Relaxed structures: Pb2BiVO6

Hydrostatic pressure was applied to Pb2BiVO6. The atoms and the lattice relaxed at each pressure.

Pb2BiVO6 (P4/mmm), at 2 GPa, spin-polarized, not the ground state, relaxed in PBEsol (VASP):
{"group": "P4/mmm", "cell": {"a": 4.137, "c": 8.077}, "sites": [["Bi", "1d", 0.5, 0.5, 0.5], ["O", "2e", 0, 0.5, 0.5], ["O", "2f", 0, 0.5, 0], ["O", "2h", 0.5, 0.5, 0.2217], ["Pb", "2g", 0, 0, 0.2138], ["V", "1c", 0.5, 0.5, 0]]}

Pb2BiVO6 (P4/mmm), at 4 GPa, spin-polarized, not the ground state, relaxed in PBEsol (VASP):
{"group": "P4/mmm", "cell": {"a": 4.115, "c": 8.042}, "sites": [["Bi", "1d", 0.5, 0.5, 0.5], ["O", "2e", 0, 0.5, 0.5], ["O", "2f", 0, 0.5, 0], ["O", "2h", 0.5, 0.5, 0.2228], ["Pb", "2g", 0, 0, 0.2146], ["V", "1c", 0.5, 0.5, 0]]}

Pb2BiVO6 (P4/mmm), at 6 GPa, spin-polarized, not the ground state, relaxed in PBEsol (VASP):
{"group": "P4/mmm", "cell": {"a": 4.094, "c": 8.011}, "sites": [["Bi", "1d", 0.5, 0.5, 0.5], ["O", "2e", 0, 0.5, 0.5], ["O", "2f", 0, 0.5, 0], ["O", "2h", 0.5, 0.5, 0.2238], ["Pb", "2g", 0, 0, 0.2153], ["V", "1c", 0.5, 0.5, 0]]}
